Relaxed structures from a DFT study of interstitial Mn in Al2O3 (R-3c)

They can include metastable forms and reference structures, such as a clean host or a free molecule. Learned potentials proposed many of the starting structures, and made any amorphous part.

A periodic cell (Al32MnO48, charge -2, atomic moments summing to 2.9 μB), relaxed in r2SCAN:
81
Lattice="-4.7595 -8.2436 0 -9.5189 0 0 -4.7595 -2.7479 -8.6638" pbc="T T T"
Al -9.525 -8.234 -8.423
Al -7.172 -4.087 -8.435
Al -14.195 -8.17 -8.255
Al -11.946 -4.109 -8.321
O -13.416 -9.933 -7.864
O -13.578 -6.411 -7.771
O -11.185 -8.326 -7.663
O -8.605 -9.568 -7.558
O -15.934 -8.318 -7.572
O -8.813 -6.757 -7.572
O -6.289 -5.431 -7.589
O -8.81 -4.277 -7.57
O -13.602 -4.075 -7.572
O -11.211 -2.622 -7.573
O -6.423 -2.598 -7.598
O -10.997 -5.488 -7.544
Al -11.999 -6.874 -6.729
Al -7.16 -6.829 -6.741
Al -9.577 -2.808 -6.749
Al -4.812 -2.661 -6.704
Al -12.118 -9.53 -6.555
O -13.377 -8.143 -6.588
Al -16.699 -9.609 -6.25
Al -14.312 -5.395 -6.344
Al -9.541 -5.504 -6.237
O -15.081 -9.792 -5.44
O -10.133 -9.72 -5.362
O -7.858 -8.108 -5.406
O -15.24 -6.765 -5.449
O -10.421 -6.837 -5.406
O -12.686 -5.589 -5.438
O -7.89 -5.603 -5.406
O -10.294 -4.034 -5.412
O -5.525 -3.972 -5.405
O -12.814 -2.756 -5.402
O -8.135 -2.844 -5.429
Al -14.171 -8.196 -5.003
Al -11.924 -4.135 -4.568
Al -7.163 -4.134 -4.566
Al -9.514 -8.188 -4.549
Mn -12.175 -9.219 -4.407
Al -7.099 -6.87 -4.091
Al -9.553 -2.723 -4.071
Al -4.741 -2.714 -4.083
Al -11.975 -6.87 -4.035
O -6.193 -8.234 -3.282
O -11.201 -2.852 -3.251
O -8.744 -6.935 -3.225
O -11.194 -5.358 -3.249
O -6.424 -5.358 -3.233
O -8.607 -4.125 -3.231
O -3.855 -4.092 -3.235
O -6.395 -2.844 -3.217
O -4.009 -1.246 -3.232
O -10.864 -8.167 -3.103
O -13.54 -6.852 -3.086
O -8.828 -1.475 -2.949
Al -9.551 -5.477 -2.365
Al -4.783 -5.436 -2.371
Al -2.358 -1.343 -2.438
Al -7.094 -1.367 -2.183
Al -14.262 -8.208 -2.034
Al -9.487 -8.202 -1.887
Al -11.915 -4.093 -1.92
Al -7.161 -4.097 -1.919
O -7.83 -8.37 -1.157
O -10.262 -6.705 -1.09
O -5.495 -6.737 -1.086
O -8.071 -5.455 -1.055
O -10.268 -4.176 -1.12
O -5.498 -4.203 -1.082
O -3.131 -2.622 -1.077
O -10.48 -1.314 -1.081
O -12.623 -8.32 -1.042
O -12.822 -5.433 -1.027
O -7.797 -2.612 -1.018
O -5.643 -1.341 -1.014
Al -7.143 -6.885 -0.357
Al -9.553 -2.661 -0.348
Al -11.877 -6.824 -0.236
Al -4.768 -2.743 -0.206

A periodic cell (Al76MnO114, charge +3, atomic moments summing to 1.9 μB), relaxed in r2SCAN:
191
Lattice="7.1392 9.6176 4.3319 11.8987 -1.3739 -4.3319 -4.7595 10.9915 -4.3319" pbc="T T T"
O 7.873 8.125 -7.577
O 5.494 9.751 -7.579
O 8.069 10.979 -7.577
Al 7.151 9.609 -6.729
Al 7.127 6.878 -6.267
Al 9.525 10.994 -6.255
Al 4.736 10.937 -6.21
O 8.762 4.138 -5.396
O 6.209 5.508 -5.419
O 10.947 5.487 -5.412
O 8.784 6.737 -5.417
O 4.03 6.754 -5.41
O 1.65 8.353 -5.416
O 6.405 8.362 -5.419
O 11.162 8.352 -5.417
O 3.828 9.597 -5.408
O 8.589 9.623 -5.418
O 1.657 10.88 -5.426
O 6.401 10.903 -5.433
O 11.167 10.878 -5.421
O 4.044 12.446 -5.36
O 8.787 12.483 -5.426
O 10.979 13.739 -5.415
O 6.237 13.767 -5.36
O 8.813 15.004 -5.408
Al 7.039 4.152 -4.578
Al 11.975 4.194 -4.578
Al 4.758 8.232 -4.563
Al 0.004 8.252 -4.581
Al 9.517 8.272 -4.578
Al 2.36 12.351 -4.553
Al 7.161 12.356 -4.552
Al 11.89 12.364 -4.58
Al 9.53 16.492 -4.563
Mn 9.519 2.749 -4.332
Al 11.999 1.345 -4.085
Al 4.734 5.508 -4.086
Al 9.495 5.598 -4.085
Al -2.378 9.629 -4.101
Al 2.376 9.609 -4.083
Al 7.136 9.61 -4.087
Al 11.888 9.612 -4.101
Al 9.528 13.74 -4.083
Al 11.901 17.833 -4.086
Al 4.759 13.74 -3.921
O 8.091 0.009 -3.252
O 10.275 1.358 -3.268
O 7.936 2.788 -3.269
O 12.605 2.881 -3.251
O 10.344 4.098 -3.268
O 7.861 5.354 -3.252
O 8.062 8.232 -3.261
O -1.448 8.264 -3.256
O 5.487 9.5 -3.255
O 10.244 9.504 -3.254
O -1.651 11.107 -3.254
O 7.868 11.096 -3.254
O 12.605 11.101 -3.256
O 0.916 12.368 -3.254
O -1.662 13.633 -3.261
O 8.067 16.489 -3.255
O 5.697 4.106 -3.247
O 3.1 5.38 -3.246
O 12.606 5.378 -3.247
O 0.722 6.982 -3.238
O 5.487 6.973 -3.247
O 10.255 6.994 -3.245
O 3.301 8.24 -3.243
O 12.825 8.251 -3.245
O 0.729 9.508 -3.249
O 3.101 11.098 -3.249
O 5.689 12.354 -3.224
O 10.439 12.365 -3.248
O 3.094 13.627 -3.224
O 7.876 13.624 -3.248
O 12.63 13.622 -3.238
O 5.494 15.238 -3.224
O 10.251 15.226 -3.243
O 15.017 15.202 -3.232
O 12.828 16.482 -3.246
O 10.256 17.753 -3.247
Al -2.357 6.924 -2.454
Al 14.22 10.984 -2.454
Al 4.746 2.742 -2.397
Al 14.295 2.748 -2.4
Al 2.381 6.876 -2.408
Al 7.13 6.884 -2.4
Al 11.9 6.885 -2.397
Al -0.005 10.992 -2.412
Al 4.753 10.968 -2.411
Al 9.521 10.987 -2.412
Al 2.363 15.13 -2.41
Al 7.162 15.119 -2.41
Al 11.893 15.111 -2.409
Al 9.511 19.221 -2.4
Al 9.519 2.748 -2.067
Al 4.758 -0.006 -1.924
Al 2.393 4.128 -1.935
Al 11.957 4.129 -1.877
Al 7.104 4.169 -1.877
Al 4.757 8.24 -1.92
Al 9.514 8.248 -1.923
Al 14.277 8.229 -1.935
Al 0.008 8.258 -1.932
Al 7.156 12.348 -1.922
Al 2.356 12.359 -1.921
Al 11.883 12.365 -1.932
Al -0.002 16.492 -1.92
Al 4.766 16.511 -1.921
Al 9.524 16.487 -1.92
O 4.039 1.49 -1.086
O 6.242 2.745 -1.101
O 1.442 2.764 -1.085
O 4.039 4.011 -1.086
O -0.797 4.082 -1.063
O 1.666 5.608 -1.087
O 6.397 5.626 -1.076
O 11.154 5.588 -1.1
O 15.933 5.609 -1.078
O 3.834 6.872 -1.078
O 8.593 6.864 -1.094
O 13.352 6.862 -1.087
O 1.641 8.125 -1.071
O 6.409 8.134 -1.084
O 11.169 8.123 -1.086
O 15.923 8.119 -1.087
O 4.025 9.726 -1.078
O 8.793 9.727 -1.089
O 13.571 9.735 -1.085
O 1.452 10.99 -1.077
O 6.218 10.982 -1.084
O 10.983 10.986 -1.085
O 15.833 11.016 -1.063
O 4.025 12.241 -1.108
O 13.572 12.232 -1.08
O 8.794 12.25 -1.077
O 11.181 13.846 -1.071
O 1.643 13.855 -1.083
O 6.425 13.852 -1.108
O 3.829 15.125 -1.108
O 8.602 15.11 -1.078
O 1.651 16.382 -1.078
O 6.418 16.381 -1.083
O 4.032 17.979 -1.077
O 6.217 19.239 -1.089
O 8.756 4.014 -1.028
Al 4.76 13.74 -0.411
Al 2.405 1.362 -0.246
Al 4.75 5.503 -0.231
Al 9.516 5.52 -0.221
Al 16.683 9.516 -0.247
Al 2.372 9.617 -0.245
Al 7.145 9.611 -0.248
Al 11.876 9.602 -0.246
Al 9.523 13.733 -0.245
Al 2.383 17.869 -0.246
Al 4.755 2.755 0.246
Al 2.403 6.885 0.246
Al 7.134 6.877 0.248
Al 11.907 6.87 0.245
Al 14.202 10.92 0.246
Al 4.762 10.967 0.22
Al 9.528 10.985 0.231
Al 2.357 15.123 0.221
Al 7.159 15.128 0.221
O 5.522 12.474 1.028
O 3.282 13.712 1.029
O 5.474 15.033 1.029
O 5.484 4.237 1.077
O 3.295 5.501 1.086
O 8.061 5.505 1.084
O 5.486 6.76 1.089
O 10.253 6.762 1.078
O 3.109 8.364 1.086
O 7.869 8.353 1.083
O 12.637 8.362 1.071
O 5.685 9.623 1.094
O 10.444 9.615 1.078
O 3.124 10.9 1.101
O 7.881 10.862 1.076
O 12.613 10.879 1.087
O 10.239 12.476 1.087
O 8.036 13.743 1.101
Al 4.765 8.239 1.924
Al 9.522 8.248 1.92
Al 7.175 12.319 1.878
Al 4.759 13.739 2.068
Al 7.148 9.604 2.4
O 8.791 9.514 3.247
O 6.216 8.256 3.261
O 6.418 11.134 3.252

A periodic cell (Al76MnO114, charge +1), relaxed in r2SCAN:
191
Lattice="7.1392 9.6176 4.3319 11.8987 -1.3739 -4.3319 -4.7595 10.9915 -4.3319" pbc="T T T"
O 7.871 8.13 -7.581
O 5.49 9.714 -7.579
O 8.075 10.98 -7.58
Al 7.145 9.612 -6.737
Al 7.134 6.875 -6.259
Al 4.758 10.966 -6.251
Al 9.524 10.994 -6.257
O 8.743 4.268 -5.433
O 6.204 5.508 -5.416
O 10.968 5.498 -5.42
O 4.027 6.759 -5.413
O 8.789 6.773 -5.416
O 1.651 8.355 -5.415
O 6.408 8.357 -5.414
O 11.169 8.357 -5.416
O 3.836 9.612 -5.412
O 8.595 9.624 -5.416
O 1.652 10.881 -5.418
O 6.41 10.884 -5.413
O 11.171 10.881 -5.417
O 4.041 12.461 -5.375
O 8.789 12.478 -5.418
O 10.976 13.739 -5.415
O 6.226 13.756 -5.374
O 8.796 15.003 -5.411
Al 7.088 4.137 -4.575
Al 11.937 4.159 -4.575
Al 0.002 8.247 -4.575
Al 4.758 8.241 -4.57
Al 9.519 8.262 -4.575
Al 2.369 12.358 -4.561
Al 7.152 12.36 -4.56
Al 11.895 12.366 -4.574
Al 9.522 16.488 -4.57
Mn 9.52 2.749 -4.332
Al 11.95 1.36 -4.089
Al 4.744 5.505 -4.089
Al 9.506 5.547 -4.089
Al -2.378 9.62 -4.094
Al 2.377 9.615 -4.089
Al 7.138 9.613 -4.09
Al 11.895 9.617 -4.094
Al 9.523 13.739 -4.089
Al 11.898 17.843 -4.089
Al 4.759 13.739 -3.985
O -1.456 8.25 -3.252
O 8.06 8.243 -3.25
O 5.488 9.504 -3.251
O 10.247 9.509 -3.251
O -1.648 11.102 -3.251
O 7.869 11.1 -3.25
O 12.621 11.102 -3.253
O 0.919 12.367 -3.25
O -1.651 13.63 -3.25
O 15.008 15.222 -3.25
O 8.063 16.488 -3.251
O 8.07 -0.002 -3.244
O 10.295 1.226 -3.232
O 7.814 2.837 -3.232
O 12.625 2.868 -3.244
O 5.668 4.129 -3.247
O 10.449 4.181 -3.231
O 3.102 5.386 -3.248
O 7.862 5.378 -3.244
O 12.64 5.393 -3.247
O 0.727 6.981 -3.246
O 5.486 6.982 -3.248
O 10.251 6.999 -3.248
O 3.302 8.245 -3.247
O 12.821 8.247 -3.249
O 0.729 9.506 -3.249
O 3.105 11.099 -3.248
O 5.686 12.357 -3.231
O 10.441 12.366 -3.249
O 3.1 13.628 -3.232
O 7.874 13.627 -3.248
O 12.628 13.627 -3.246
O 5.493 15.233 -3.232
O 10.247 15.225 -3.247
O 12.823 16.481 -3.248
O 10.248 17.748 -3.248
Al 4.752 2.746 -2.404
Al 14.285 2.749 -2.404
Al -2.378 6.896 -2.414
Al 2.38 6.875 -2.407
Al 7.135 6.875 -2.404
Al 11.901 6.877 -2.405
Al -0.002 10.99 -2.408
Al 4.756 10.977 -2.407
Al 9.521 10.991 -2.408
Al 14.254 10.98 -2.414
Al 2.37 15.124 -2.407
Al 7.153 15.117 -2.407
Al 11.893 15.112 -2.407
Al 9.517 19.229 -2.404
Al 9.52 2.748 -2.161
Al 4.759 -0.005 -1.925
Al 2.387 4.124 -1.927
Al 7.118 4.137 -1.918
Al 11.922 4.134 -1.918
Al 0.003 8.25 -1.928
Al 4.76 8.241 -1.924
Al 9.514 8.247 -1.925
Al 14.277 8.236 -1.927
Al 2.366 12.362 -1.925
Al 7.15 12.355 -1.925
Al 11.892 12.365 -1.928
Al -0.002 16.488 -1.924
Al 4.763 16.501 -1.925
Al 9.521 16.489 -1.924
O 4.037 1.484 -1.084
O 1.472 2.742 -1.085
O 6.221 2.747 -1.081
O -0.674 4.033 -1.1
O 4.033 4.012 -1.082
O 1.668 5.613 -1.084
O 6.406 5.612 -1.079
O 11.167 5.605 -1.081
O 15.93 5.604 -1.081
O 3.839 6.872 -1.081
O 8.596 6.868 -1.087
O 13.356 6.867 -1.083
O 1.65 8.133 -1.082
O 6.41 8.132 -1.083
O 11.165 8.127 -1.084
O 15.926 8.115 -1.084
O 4.028 9.727 -1.082
O 8.789 9.73 -1.085
O 13.538 9.72 -1.085
O 15.729 10.935 -1.101
O 1.456 10.991 -1.081
O 6.219 10.986 -1.084
O 10.975 10.99 -1.084
O 4.026 12.246 -1.1
O 13.552 12.246 -1.088
O 8.791 12.253 -1.081
O 11.17 13.85 -1.082
O 1.645 13.852 -1.084
O 6.419 13.851 -1.1
O 3.833 15.122 -1.1
O 8.6 15.113 -1.081
O 1.65 16.379 -1.081
O 6.414 16.381 -1.084
O 4.031 17.975 -1.081
O 6.217 19.234 -1.085
O 8.771 4.01 -1.043
Al 4.759 13.74 -0.346
Al 2.395 1.365 -0.243
Al 4.758 5.499 -0.238
Al 9.518 5.51 -0.229
Al 2.375 9.617 -0.242
Al 7.141 9.614 -0.243
Al 11.883 9.609 -0.243
Al 16.672 9.567 -0.243
Al 9.522 13.736 -0.242
Al 2.381 17.866 -0.242
Al 4.756 2.752 0.242
Al 2.395 6.879 0.243
Al 7.137 6.873 0.242
Al 11.903 6.871 0.242
Al 4.761 10.978 0.229
Al 9.521 10.989 0.238
Al 14.24 10.955 0.243
Al 2.367 15.12 0.229
Al 7.15 15.121 0.229
O 5.507 12.478 1.043
O 3.292 13.723 1.043
O 5.478 15.018 1.043
O 5.487 4.235 1.081
O 3.303 5.498 1.084
O 8.059 5.502 1.084
O 5.489 6.758 1.085
O 10.25 6.761 1.081
O 3.114 8.36 1.084
O 7.868 8.355 1.083
O 12.629 8.355 1.082
O 5.682 9.619 1.086
O 10.439 9.616 1.081
O 3.111 10.883 1.081
O 7.872 10.876 1.079
O 12.611 10.874 1.084
O 10.245 12.476 1.083
O 8.058 13.741 1.082
Al 4.764 8.241 1.925
Al 9.519 8.246 1.924
Al 7.16 12.351 1.918
Al 4.758 13.739 2.162
Al 7.143 9.612 2.404
O 6.218 8.245 3.25
O 8.792 9.506 3.248
O 6.417 11.109 3.243

A periodic cell (Al76MnO114, charge -2, atomic moments summing to 2.9 μB), relaxed in r2SCAN:
191
Lattice="7.1392 9.6176 4.3319 11.8987 -1.3739 -4.3319 -4.7595 10.9915 -4.3319" pbc="T T T"
O 7.861 8.158 -7.594
O 5.486 9.69 -7.569
O 8.075 11.002 -7.581
Al 7.139 9.638 -6.744
Al 7.121 6.897 -6.261
Al 9.522 10.999 -6.254
Al 4.743 10.956 -6.224
O 10.943 5.599 -5.457
O 8.722 4.346 -5.442
O 6.21 5.518 -5.412
O 4.042 6.765 -5.416
O 8.767 6.819 -5.43
O 1.655 8.353 -5.407
O 6.405 8.365 -5.408
O 11.175 8.379 -5.421
O 3.832 9.6 -5.391
O 8.599 9.626 -5.417
O 1.642 10.87 -5.398
O 6.411 10.866 -5.38
O 11.179 10.884 -5.412
O 10.994 13.745 -5.409
O 8.802 15.008 -5.375
O 4.012 12.445 -5.338
O 8.826 12.447 -5.345
O 6.197 13.74 -5.336
Al 7.133 4.138 -4.569
Al -0.009 8.211 -4.585
Al 4.762 8.24 -4.561
Al 9.523 8.258 -4.578
Al 7.149 12.369 -4.557
Al 11.902 12.367 -4.566
Al 9.511 16.485 -4.568
Al 2.362 12.352 -4.548
Mn 9.981 2.783 -4.4
Al 4.79 5.508 -4.095
Al 9.549 5.504 -4.072
Al -2.381 9.642 -4.106
Al 2.374 9.605 -4.085
Al 7.141 9.621 -4.091
Al 11.913 9.619 -4.087
Al 9.515 13.745 -4.074
Al 11.889 17.86 -4.098
Al 11.931 1.46 -4.03
Al 4.757 13.741 -3.984
O 3.178 5.401 -3.268
O 0.739 6.973 -3.258
O 10.25 7.011 -3.253
O 12.82 8.238 -3.251
O -1.458 8.292 -3.272
O 10.256 9.515 -3.259
O -1.649 11.113 -3.25
O 12.644 13.631 -3.254
O 14.95 15.272 -3.263
O 12.804 16.502 -3.252
O 8.045 -0.038 -3.209
O 7.857 2.846 -3.204
O 5.701 4.127 -3.246
O 7.851 5.401 -3.241
O 12.617 5.391 -3.237
O 5.502 6.995 -3.246
O 3.307 8.241 -3.242
O 8.064 8.257 -3.245
O 0.73 9.508 -3.246
O 5.488 9.504 -3.242
O 3.095 11.084 -3.237
O 7.869 11.094 -3.244
O 12.651 11.1 -3.246
O 0.913 12.362 -3.246
O 5.681 12.358 -3.21
O 10.469 12.368 -3.247
O -1.634 13.63 -3.235
O 3.084 13.606 -3.219
O 7.87 13.626 -3.222
O 5.493 15.228 -3.21
O 10.27 15.222 -3.245
O 8.077 16.494 -3.242
O 10.248 17.746 -3.242
O 10.24 1.143 -3.093
O 12.704 2.793 -3.052
O 10.242 4.259 -2.926
Al 4.816 2.724 -2.405
Al 14.316 2.751 -2.354
Al 11.903 6.85 -2.404
Al 2.404 6.857 -2.412
Al 7.149 6.88 -2.405
Al -2.427 6.961 -2.436
Al -0.009 10.994 -2.404
Al 4.753 10.979 -2.402
Al 9.534 10.985 -2.415
Al 14.317 10.991 -2.376
Al 2.361 15.126 -2.425
Al 7.163 15.137 -2.351
Al 11.914 15.116 -2.415
Al 9.505 19.22 -2.397
O -0.382 4.648 -2.273
Al 9.468 2.745 -2.164
Al 2.453 4.086 -2.028
Al 11.9 4.113 -2.009
Al 4.758 -0.009 -1.923
Al 7.131 4.144 -1.914
Al 4.767 8.243 -1.916
Al 9.529 8.24 -1.928
Al 14.277 8.242 -1.919
Al 0.008 8.275 -1.943
Al 11.931 12.345 -1.934
Al 2.357 12.362 -1.92
Al 7.16 12.357 -1.917
Al -0.003 16.502 -1.928
Al 4.763 16.5 -1.927
Al 9.53 16.49 -1.928
O 8.845 12.218 -1.151
O 3.77 15.112 -1.176
O 4.041 1.476 -1.07
O 6.222 2.741 -1.075
O 1.489 2.775 -1.117
O 4.058 4.005 -1.093
O 1.731 5.595 -1.122
O 6.4 5.621 -1.078
O 15.925 5.609 -1.082
O 3.853 6.883 -1.078
O 8.602 6.863 -1.089
O 13.366 6.877 -1.075
O 1.652 8.129 -1.091
O 6.423 8.139 -1.084
O 11.168 8.129 -1.083
O 15.932 8.117 -1.08
O 4.03 9.727 -1.081
O 8.804 9.716 -1.084
O 13.515 9.701 -1.086
O 1.461 10.985 -1.078
O 6.223 10.98 -1.094
O 11.001 10.973 -1.098
O 4.014 12.245 -1.113
O 13.558 12.257 -1.07
O 1.629 13.85 -1.089
O 6.429 13.848 -1.068
O 11.221 13.848 -1.113
O 8.635 15.119 -1.115
O 1.634 16.388 -1.088
O 6.423 16.401 -1.128
O 4.025 17.98 -1.085
O 6.22 19.235 -1.089
O 11.192 5.619 -1.042
O 15.653 10.889 -1.03
O 8.706 3.987 -0.949
Al -0.048 5.374 -0.701
Al 9.59 13.735 -0.356
Al 4.72 13.766 -0.375
Al 2.371 1.396 -0.246
Al 4.747 5.504 -0.242
Al 9.53 5.493 -0.238
Al 2.379 9.6 -0.231
Al 7.155 9.627 -0.239
Al 11.895 9.602 -0.241
Al 16.698 9.606 -0.238
Al 2.368 17.875 -0.246
Al 4.752 2.75 0.236
Al 2.332 6.839 0.249
Al 7.14 6.876 0.239
Al 11.899 6.856 0.239
Al 4.76 10.988 0.233
Al 9.538 11.008 0.239
Al 2.378 15.125 0.226
Al 14.29 10.949 0.254
Al 7.136 14.995 0.409
O 5.216 15.21 0.787
O 8.346 13.558 0.865
O 5.484 12.479 0.982
O 3.285 13.727 1.046
O 5.485 4.236 1.074
O 3.314 5.499 1.091
O 8.052 5.519 1.083
O 5.49 6.764 1.081
O 10.239 6.767 1.077
O 3.103 8.344 1.08
O 12.618 8.337 1.094
O 7.874 8.358 1.079
O 5.679 9.611 1.064
O 10.446 9.615 1.077
O 12.654 10.849 1.096
O 3.113 10.871 1.08
O 7.879 10.882 1.069
O 10.387 12.421 1.054
Al 4.756 8.248 1.921
Al 9.523 8.247 1.919
Al 7.158 12.433 1.919
Al 4.906 13.886 2.098
Al 7.144 9.626 2.393
O 6.218 8.236 3.231
O 8.802 9.513 3.24
O 6.424 11.055 3.23

A periodic cell (Al76MnO114, charge +2, atomic moments summing to 1 μB), relaxed in r2SCAN:
191
Lattice="7.1392 9.6176 4.3319 11.8987 -1.3739 -4.3319 -4.7595 10.9915 -4.3319" pbc="T T T"
O 7.871 8.127 -7.578
O 5.492 9.736 -7.582
O 8.07 10.98 -7.578
Al 7.148 9.61 -6.732
Al 7.131 6.877 -6.264
Al 9.524 10.992 -6.256
Al 4.749 10.956 -6.234
O 8.76 4.2 -5.422
O 6.208 5.508 -5.418
O 10.96 5.489 -5.413
O 4.029 6.757 -5.412
O 8.787 6.752 -5.414
O 1.651 8.355 -5.415
O 6.407 8.36 -5.417
O 11.166 8.353 -5.416
O 3.833 9.607 -5.413
O 8.593 9.622 -5.416
O 1.654 10.881 -5.422
O 6.405 10.893 -5.423
O 11.168 10.879 -5.418
O 4.043 12.455 -5.365
O 8.789 12.48 -5.422
O 10.978 13.739 -5.415
O 6.234 13.762 -5.362
O 8.802 15.004 -5.412
Al 7.064 4.147 -4.579
Al 11.96 4.174 -4.574
Al 0.003 8.25 -4.577
Al 4.758 8.238 -4.568
Al 9.518 8.265 -4.576
Al 2.363 12.355 -4.557
Al 7.158 12.356 -4.556
Al 11.892 12.364 -4.577
Al 9.525 16.49 -4.567
Mn 9.518 2.748 -4.332
Al 11.973 1.349 -4.084
Al 4.74 5.507 -4.088
Al 9.504 5.571 -4.083
Al -2.378 9.624 -4.096
Al 2.377 9.612 -4.087
Al 7.137 9.612 -4.089
Al 11.893 9.615 -4.097
Al 9.525 13.74 -4.087
Al 11.899 17.84 -4.088
Al 4.76 13.74 -3.947
O 8.078 0.006 -3.251
O 8.061 8.237 -3.255
O -1.453 8.254 -3.251
O 5.488 9.502 -3.254
O 10.246 9.507 -3.252
O -1.649 11.104 -3.252
O 7.869 11.098 -3.251
O 12.615 11.101 -3.252
O 0.917 12.367 -3.251
O -1.657 13.631 -3.255
O 8.065 16.489 -3.253
O 10.278 1.296 -3.242
O 7.884 2.814 -3.246
O 12.614 2.872 -3.249
O 5.686 4.115 -3.25
O 10.398 4.135 -3.24
O 3.102 5.383 -3.247
O 7.863 5.364 -3.249
O 12.622 5.385 -3.249
O 0.725 6.981 -3.242
O 5.488 6.977 -3.248
O 10.253 6.995 -3.246
O 3.302 8.242 -3.246
O 12.823 8.248 -3.247
O 0.729 9.507 -3.249
O 3.102 11.099 -3.249
O 5.688 12.356 -3.226
O 10.44 12.365 -3.249
O 3.097 13.627 -3.226
O 7.876 13.624 -3.247
O 12.629 13.625 -3.242
O 5.494 15.236 -3.226
O 10.249 15.226 -3.246
O 15.012 15.212 -3.241
O 12.825 16.483 -3.247
O 10.252 17.751 -3.248
Al 4.749 2.744 -2.4
Al 14.289 2.748 -2.401
Al -2.369 6.905 -2.43
Al 2.381 6.875 -2.408
Al 7.133 6.878 -2.402
Al 11.9 6.881 -2.4
Al -0.004 10.99 -2.409
Al 4.754 10.971 -2.411
Al 9.522 10.989 -2.409
Al 14.241 10.981 -2.431
Al 2.366 15.128 -2.41
Al 7.159 15.118 -2.409
Al 11.894 15.113 -2.408
Al 9.514 19.227 -2.403
Al 9.524 2.752 -2.105
Al 4.758 -0.005 -1.924
Al 2.39 4.126 -1.931
Al 7.114 4.149 -1.899
Al 11.936 4.132 -1.9
Al 4.759 8.24 -1.923
Al 9.515 8.248 -1.924
Al 14.277 8.232 -1.932
Al 0.005 8.252 -1.929
Al 2.36 12.36 -1.922
Al 7.154 12.351 -1.922
Al 11.888 12.365 -1.93
Al -0.003 16.49 -1.923
Al 4.765 16.508 -1.922
Al 9.523 16.489 -1.923
O 4.037 1.488 -1.084
O 6.231 2.746 -1.091
O 1.453 2.755 -1.082
O 4.037 4.011 -1.085
O -0.746 4.056 -1.086
O 1.666 5.609 -1.085
O 6.403 5.617 -1.08
O 11.161 5.598 -1.09
O 15.932 5.606 -1.08
O 3.838 6.872 -1.081
O 8.595 6.867 -1.09
O 13.354 6.865 -1.085
O 1.646 8.128 -1.077
O 6.41 8.133 -1.083
O 11.168 8.126 -1.084
O 15.923 8.118 -1.086
O 4.027 9.726 -1.081
O 8.791 9.729 -1.086
O 13.555 9.728 -1.083
O 1.454 10.99 -1.079
O 6.217 10.983 -1.084
O 10.98 10.989 -1.084
O 15.779 10.978 -1.091
O 4.025 12.243 -1.106
O 13.563 12.241 -1.083
O 8.793 12.252 -1.079
O 11.176 13.848 -1.076
O 1.644 13.855 -1.084
O 6.422 13.852 -1.106
O 3.831 15.123 -1.106
O 8.601 15.112 -1.08
O 1.65 16.381 -1.081
O 6.417 16.38 -1.083
O 4.031 17.978 -1.079
O 6.217 19.237 -1.086
O 8.765 4.014 -1.031
Al 4.759 13.739 -0.385
Al 2.399 1.364 -0.244
Al 4.755 5.5 -0.235
Al 9.518 5.517 -0.224
Al 16.673 9.542 -0.249
Al 2.374 9.617 -0.244
Al 7.143 9.613 -0.245
Al 11.878 9.606 -0.244
Al 9.522 13.735 -0.243
Al 2.382 17.867 -0.243
Al 4.756 2.752 0.244
Al 2.4 6.881 0.244
Al 7.135 6.875 0.245
Al 11.904 6.87 0.244
Al 14.216 10.94 0.242
Al 4.76 10.97 0.224
Al 9.524 10.988 0.235
Al 2.361 15.123 0.224
Al 7.155 15.124 0.225
O 5.514 12.474 1.031
O 3.285 13.717 1.031
O 5.476 15.024 1.033
O 5.485 4.236 1.079
O 3.299 5.499 1.084
O 8.061 5.505 1.084
O 5.487 6.759 1.086
O 10.251 6.762 1.081
O 3.111 8.361 1.084
O 7.869 8.355 1.083
O 12.632 8.359 1.077
O 5.683 9.621 1.09
O 10.441 9.616 1.08
O 3.117 10.89 1.09
O 7.875 10.871 1.08
O 12.612 10.878 1.085
O 10.242 12.477 1.086
O 8.047 13.742 1.092
Al 4.763 8.24 1.924
Al 9.519 8.248 1.923
Al 7.165 12.339 1.9
Al 4.755 13.736 2.106
Al 7.145 9.61 2.402
O 8.791 9.511 3.248
O 6.415 11.123 3.249
O 6.217 8.251 3.255
